Relaxed structures: WMoSSe3

One point defect at a time was put into WMoSSe3: W-on-Mo antisite (next to 3 S and 3 Se); Se interstitial; Mo interstitial. The perfect cell has 24 atoms. Its lattice was held, and the atoms relaxed.

A neutral W-on-Mo antisite (next to 3 S and 3 Se) in WMoSSe3 (Cm), 24-atom cell, relaxed in PBE+D3(BJ):
24
Lattice="-5.6172 3.2465 0 5.6172 3.2465 0 2.8059 -1.6232 -12.6503" pbc="T T T"
Se 1.867 0 -11.175
Se -0.944 1.623 -11.183
Se 4.674 1.623 -11.183
Se 1.867 3.247 -11.175
W 3.738 0 -9.488
Mo 0.931 1.623 -9.488
Mo 6.549 1.623 -9.488
W 3.738 3.247 -9.488
Se 1.867 0 -7.8
Se -0.944 1.623 -7.793
Se 4.673 1.623 -7.793
Se 1.867 3.246 -7.801
Se 0.94 1.623 -4.874
Se 0.943 4.87 -4.872
S -1.873 3.248 -4.683
S 3.744 3.245 -4.683
Mo -0.933 1.623 -3.163
W 1.879 3.241 -3.161
W -3.738 3.252 -3.161
W -0.939 4.87 -3.165
S 0.939 1.623 -1.641
S 0.937 4.87 -1.644
Se -1.864 3.245 -1.45
Se 3.753 3.248 -1.45

A neutral Se interstitial in WMoSSe3 (Cm), 24-atom cell, relaxed in PBE+D3(BJ):
25
Lattice="-5.6172 3.2465 0 5.6172 3.2465 0 2.8059 -1.6232 -12.6503" pbc="T T T"
Se -1.829 1.593 -11.462
Se 3.79 1.653 -11.471
Se 0.929 -0.002 -11.428
Se 0.953 3.248 -11.427
W 2.877 0.002 -9.855
Mo 5.623 1.59 -9.777
Mo 0.008 1.656 -9.777
W 2.827 3.245 -9.757
Se 1.024 0 -8.264
Se 3.754 1.591 -8.089
Se -1.864 1.656 -8.09
Se 0.951 3.247 -8.044
Se 5.409 3.248 -6.202
Se 1.851 1.642 -4.615
Se 1.853 4.851 -4.615
S -0.937 3.246 -4.424
S 4.636 3.247 -4.18
Mo 0.01 1.663 -2.857
W -2.817 3.248 -2.923
Mo 0.009 4.83 -2.858
W 2.741 3.245 -2.837
S 1.868 1.593 -1.368
S 1.87 4.901 -1.378
Se -0.967 3.245 -1.201
Se 4.67 3.248 -1.203

A neutral Mo interstitial in WMoSSe3 (Cm), 24-atom cell, relaxed in PBE+D3(BJ):
25
Lattice="-5.6172 3.2465 0 5.6172 3.2465 0 2.8059 -1.6232 -12.6503" pbc="T T T"
Se 2.278 -0.78 -11.192
Se -0.544 0.831 -11.098
Se 5.073 0.855 -11.096
Se 2.276 2.467 -11.099
Mo 1.376 0.772 -9.436
W -1.547 2.466 -9.441
W 4.129 2.466 -9.403
Mo 1.376 4.162 -9.435
Se -0.514 0.899 -7.737
Se -3.335 2.468 -7.681
Se 2.196 2.467 -7.726
Se -0.515 4.034 -7.736
Mo 4.109 2.47 -6.137
Se 6.257 2.468 -4.86
Se 0.5 2.465 -4.836
S 3.281 0.838 -4.616
S 3.281 4.098 -4.616
W 1.409 0.894 -3.08
Mo -1.315 2.469 -3.103
Mo 4.246 2.469 -3.126
W 1.405 4.039 -3.082
S 0.487 5.713 -1.602
S 0.487 2.468 -1.528
Se -2.299 4.101 -1.406
Se 3.314 4.085 -1.411
